Magnetic moments of Gd9Co7In14 (Fm-3m)

The starting structure is that of Zr9Co7In14 (Fm-3m), with Zr replaced by Gd.

Method
VASP relaxed the atoms and the lattice in PBE+U, with PBE PAW potentials (Co, In_d, Gd), a 520 eV cutoff, Gaussian smearing of 0.1 eV, U = 6 eV on Gd f and 3×3×3 k-points along the computed cell's own vectors. The spins are collinear and spin–orbit coupling is left out, so no moment has an orbital part. An atom's moment is the part within a sphere round it, so the atoms' moments needn't add up to the cell's. In a test, such moments on V to Ni lay typically 0.2 to 0.4 μB from measured ordered moments.

Computing times, on virtual CPUs of a shared Intel Xeon server
Method | k-points | Work | Runs | Total CPU time
PBE+U (VASP) | 3×3×3 | 1 cell of 30 atoms, relaxed | 3 | 14 h
A total includes any relaxation, mostly from another method's geometry, and further runs for band edges, spin states, other properties or references, whose cells and meshes can differ.

The PBE+U formation energy is against the pure elements, each relaxed by the same method, and has no fitted corrections. In a test on known compounds, such values lay typically 0.05 eV per atom from measured enthalpies, and over 0.18 in one case of ten. It doesn't show whether the crystal is stable against other compounds.

Structure
The crystal is cubic, Fm-3m (No. 225), with a = 13.945 Å. These and the sites are of the conventional cell, and the computed one has 30 atoms.

Element | Site | Position | Spin moment in PBE+U (μB)
Co | 24e | 0, 0, 0.2401 | −0.69
Co | 4a | 0, 0, 0 | −1.05
In | 48i | 0, 0.1709, 0.3291 | 0.00
In | 8c | 1/4, 1/4, 1/4 | 0.06
Gd | 32f | 0.1222, 0.1222, 0.1222 | 6.99
Gd | 4b | 0, 0, 1/2 | 7.05

Results
Property | Method and value
Net spin moment of the 30-atom cell | PBE+U gives 62.33 μB
Formation energy | PBE+U gives −0.284 eV/atom
Volume | PBE+U gives 22.60 Å³ per atom

In PBE+U the state given has antiparallel spins that don't cancel, and no gap or one of under 0.1 eV. Its spins started with sizes of 2.5 μB on Co and 7 μB on Gd. The crystal was first relaxed from a start with the spin of Gd opposed to those of the 3d metals, and one other pattern of signs was then tried at that geometry. That ended with much the same moments as the first. An order that wasn't tried may lie lower. The relaxation kept the symmetry of the atoms and their starting spins. Any distortions of under 0.02 Å were then averaged out.